Relaxed structures: HfTi3O8

In HfTi3O8, one O atom in 24 (site 1 of 3) was replaced by N or F. All runs used one cell of 36 atoms, in which the atoms and the lattice relaxed.

N substituting for O (site 1 of 3) in HfTi3O8 (C222), 1 in 24, spin-polarized, relaxed in PBEsol (Quantum ESPRESSO):
36
Lattice="-5.3894 0 5.4007 2.724 -4.9173 5.4299 2.724 4.9173 5.4299" pbc="T T T"
Hf -2.689 -0.003 2.71
O -1.265 -0.47 4.091
O 1.351 0.482 4.137
Ti 1.365 2.47 4.088
O 2.686 -2.832 5.387
O 0.02 -2.042 5.42
Ti 0.02 0.014 5.42
O 0.02 2.058 5.42
O 2.692 2.896 5.403
Ti 2.723 4.888 5.428
O 1.423 -4.425 6.732
Ti 1.359 -2.446 6.746
O -4.1 -0.487 6.742
O 1.304 -0.47 6.749
O -1.312 0.482 6.703
Ti -1.326 2.47 6.753
O -0.005 -2.819 8.106
N -2.675 -2.233 8.121
O 2.722 -2.092 8.128
Hf -2.675 -0.011 8.121
Hf 2.728 -0.003 8.13
O -2.675 2.091 8.121
O 0.041 2.825 8.142
O 2.768 2.098 8.164
Ti -1.32 -2.473 9.529
O -1.25 -0.487 9.499
O 4.136 -0.461 9.518
O 1.34 0.492 9.538
Ti 1.404 2.471 9.524
O -1.285 -4.461 9.618
Ti 0.04 -0.029 10.843
O 0.071 -2.021 10.868
O 0.077 2.085 10.884
O -1.341 0.456 12.053
Ti -1.306 2.444 12.142
O 1.351 -0.461 12.183

F substituting for O (site 1 of 3) in HfTi3O8 (C222), 1 in 24, spin-polarized, relaxed in PBEsol (Quantum ESPRESSO):
36
Lattice="-5.4257 0 5.4349 2.7363 -4.8737 5.4584 2.7363 4.8737 5.4584" pbc="T T T"
O -1.322 -0.451 4.137
O 1.318 0.447 4.123
Ti 1.304 2.433 4.075
O 2.702 2.811 5.427
Ti 2.728 -4.836 5.45
O 0.016 -2.033 5.451
Ti 0.016 -0.008 5.451
O 0.016 2.033 5.451
O 1.417 -4.403 6.766
Ti 1.367 -2.414 6.782
O -4.083 -0.508 6.76
O 1.353 -0.451 6.764
O -1.287 0.447 6.778
Ti -1.273 2.433 6.826
Hf 0.023 -4.861 8.172
O 0.019 -2.774 8.19
F -2.697 -2.126 8.168
O 2.734 -2.079 8.18
Hf -2.697 0.041 8.168
Hf 2.744 0.013 8.188
O -2.697 2.06 8.168
O 2.749 2.1 8.17
O 0.033 2.795 8.18
O -1.354 -4.415 9.599
O -1.312 -0.508 9.576
O 4.155 -0.457 9.593
O 1.35 0.47 9.593
Ti 1.401 2.46 9.577
Ti -1.186 -2.443 9.694
O -2.676 -2.84 10.894
O 0.065 -2.063 10.933
Ti 0.04 0.038 10.909
O 0.018 2.034 10.901
Ti -1.472 2.431 12.1
O 1.349 -0.457 12.225
O -1.304 0.458 12.195
